Relaxed structures: Fe3AlC

In Fe3AlC, every Fe atom was replaced by Ti or Co. Each began in the structure of Fe3AlC, and the atoms and the lattice relaxed within its symmetry.

Fe3AlC (Pm-3m), spin-polarized, relaxed in PBEsol (GPAW):
{"group": "Pm-3m", "cell": {"a": 3.727}, "sites": [["Al", "1a", 0, 0, 0], ["C", "1b", 0.5, 0.5, 0.5], ["Fe", "3c", 0, 0.5, 0.5]]}

Co3AlC (Pm-3m), relaxed in PBEsol (GPAW):
{"group": "Pm-3m", "cell": {"a": 3.692}, "sites": [["Al", "1a", 0, 0, 0], ["C", "1b", 0.5, 0.5, 0.5], ["Co", "3c", 0, 0.5, 0.5]]}
